Relaxed structures: Na2Te

Films of Na2Te were cut with (110), (111) or (311) faces. Each has the bulk's composition, and bare surfaces. The in-plane lattice was held at the bulk's, and all atoms relaxed.

The (110) surface of Na2Te (Fm-3m), 10.2 Å film, relaxed in PBEsol (VASP):
12
Lattice="7.2372 0 0 0 5.1175 0 0 0 20.683" pbc="T T F"
Te 3.619 2.559 6.539
Na 1.969 0 6.605
Na 5.268 0 6.605
Te 0 0 8.989
Na 1.831 2.559 9.066
Na 5.406 2.559 9.066
Na 1.788 0 11.617
Na 5.449 0 11.617
Te 3.619 2.559 11.694
Te 0 0 14.144
Na 1.649 2.559 14.078
Na 5.588 2.559 14.078

The (111) surface of Na2Te (Fm-3m), 8.4 Å film, relaxed in PBEsol (VASP):
6
Lattice="5.1175 0 0 -2.5587 4.4319 0 0 0 19.2732" pbc="T T F"
Na 0 0 6.64
Te 0 2.955 7.5
Na 2.559 1.477 8.632
Na 0 2.955 10.641
Te 2.559 1.477 11.773
Na 0 0 12.633

The (311) surface of Na2Te (Fm-3m), 8.7 Å film, relaxed in PBEsol (VASP):
12
Lattice="8.8637 0 0 -1.4773 4.8996 0 0 0 20.6441" pbc="T T F"
Na 0.221 2.739 6.676
Te 2.897 3.546 7.141
Na 5.576 4.354 7.884
Na 4.213 1.27 8.567
Te 7.389 2.228 9.081
Na 1.492 3.122 9.827
Na 7.372 4.895 10.817
Te 2.952 0.89 11.563
Na 6.128 1.848 12.077
Na 3.287 3.664 12.761
Te 5.966 4.471 13.503
Na 1.256 0.379 13.968
